Relaxed structures: LaCu7O12

One point defect at a time was put into LaCu7O12: La-on-Cu antisite (4-fold site); Cu vacancy (6-fold site). The perfect cell has 40 atoms. Its lattice was held, and the atoms relaxed.

LaCu7O12 (Im-3), relaxed in r2SCAN+D3(BJ):
{"group": "Im-3", "cell": {"a": 7.263}, "sites": [["Cu", "6b", 0, 0, 0.5], ["Cu", "8c", 0.25, 0.25, 0.25], ["La", "2a", 0, 0, 0], ["O", "24g", 0, 0.1737, 0.313]]}

A neutral La-on-Cu antisite (4-fold site) in LaCu7O12 (Im-3), 40-atom cell, relaxed in r2SCAN:
{"group": "Pmmm", "cell": {"a": 7.289, "b": 7.289, "c": 7.289}, "sites": [["Cu", "8A", 0.2421, 0.254, 0.2567], ["Cu", "1c", 0, 0, 0.5], ["Cu", "1d", 0.5, 0, 0.5], ["Cu", "1e", 0, 0.5, 0], ["Cu", "1f", 0.5, 0.5, 0], ["Cu", "1g", 0, 0.5, 0.5], ["La", "1a", 0, 0, 0], ["La", "1b", 0.5, 0, 0], ["La", "1h", 0.5, 0.5, 0.5], ["O", "4u", 0, 0.1811, 0.3207], ["O", "4v", 0.5, 0.3196, 0.1841], ["O", "4w", 0.2694, 0, 0.2042], ["O", "4x", 0.1876, 0.5, 0.3277], ["O", "4y", 0.1733, 0.3128, 0], ["O", "4z", 0.3285, 0.1921, 0.5]]}

A neutral La-on-Cu antisite (4-fold site) in LaCu7O12 (Im-3), 40-atom cell, relaxed in PBEsol:
{"group": "Pmmm", "cell": {"a": 7.273, "b": 7.273, "c": 7.273}, "sites": [["Cu", "8A", 0.2427, 0.2543, 0.2563], ["Cu", "1c", 0, 0, 0.5], ["Cu", "1d", 0.5, 0, 0.5], ["Cu", "1e", 0, 0.5, 0], ["Cu", "1f", 0.5, 0.5, 0], ["Cu", "1g", 0, 0.5, 0.5], ["La", "1a", 0, 0, 0], ["La", "1b", 0.5, 0, 0], ["La", "1h", 0.5, 0.5, 0.5], ["O", "4u", 0, 0.1801, 0.3196], ["O", "4v", 0.5, 0.3194, 0.1841], ["O", "4w", 0.2696, 0, 0.2023], ["O", "4x", 0.1886, 0.5, 0.3282], ["O", "4y", 0.1733, 0.3125, 0], ["O", "4z", 0.3293, 0.1927, 0.5]]}

A neutral La-on-Cu antisite (4-fold site) in LaCu7O12 (Im-3), 40-atom cell, relaxed in r2SCAN+D3(BJ):
{"group": "Pmmm", "cell": {"a": 7.263, "b": 7.263, "c": 7.263}, "sites": [["Cu", "8A", 0.2422, 0.2541, 0.2566], ["Cu", "1c", 0, 0, 0.5], ["Cu", "1d", 0.5, 0, 0.5], ["Cu", "1e", 0, 0.5, 0], ["Cu", "1f", 0.5, 0.5, 0], ["Cu", "1g", 0, 0.5, 0.5], ["La", "1a", 0, 0, 0], ["La", "1b", 0.5, 0, 0], ["La", "1h", 0.5, 0.5, 0.5], ["O", "4u", 0, 0.1816, 0.3206], ["O", "4v", 0.5, 0.3194, 0.1843], ["O", "4w", 0.2694, 0, 0.2049], ["O", "4x", 0.1875, 0.5, 0.3273], ["O", "4y", 0.1738, 0.3127, 0], ["O", "4z", 0.3281, 0.1921, 0.5]]}

A neutral Cu vacancy (6-fold site) in LaCu7O12 (Im-3), 40-atom cell, relaxed in r2SCAN:
{"group": "R-3", "cell": {"a": 10.308, "c": 12.625}, "sites": [["Cu", "3a", 0, 0, 0], ["Cu", "9d", 0, 0.5, 0.5], ["Cu", "9e", 0, 0.5, 0], ["Cu", "18f", 0.0005, 0.4946, 0.2493], ["La", "6c", 0, 0, 0.264], ["O", "18f", 0.0085, 0.8484, 0.9103], ["O", "18f", 0.0204, 0.8408, 0.4109], ["O", "18f", 0.0424, 0.7776, 0.2036], ["O", "18f", 0.0518, 0.7859, 0.7022]]}

A neutral Cu vacancy (6-fold site) in LaCu7O12 (Im-3), 40-atom cell, relaxed in PBEsol:
{"group": "R-3", "cell": {"a": 10.285, "c": 12.597}, "sites": [["Cu", "3a", 0, 0, 0], ["Cu", "9d", 0, 0.5, 0.5], ["Cu", "9e", 0, 0.5, 0], ["Cu", "18f", 0.0011, 0.4956, 0.2488], ["La", "6c", 0, 0, 0.2632], ["O", "18f", 0.0083, 0.8486, 0.9095], ["O", "18f", 0.0199, 0.8421, 0.4111], ["O", "18f", 0.0428, 0.7787, 0.204], ["O", "18f", 0.0512, 0.7861, 0.7021]]}

A neutral Cu vacancy (6-fold site) in LaCu7O12 (Im-3), 40-atom cell, relaxed in r2SCAN+D3(BJ):
{"group": "R-3", "cell": {"a": 10.271, "c": 12.58}, "sites": [["Cu", "3a", 0, 0, 0], ["Cu", "9d", 0, 0.5, 0.5], ["Cu", "9e", 0, 0.5, 0], ["Cu", "18f", 0.0009, 0.4952, 0.2489], ["La", "6c", 0, 0, 0.2642], ["O", "18f", 0.0089, 0.8486, 0.9103], ["O", "18f", 0.0207, 0.8416, 0.4117], ["O", "18f", 0.0424, 0.7774, 0.204], ["O", "18f", 0.0514, 0.7854, 0.7023]]}
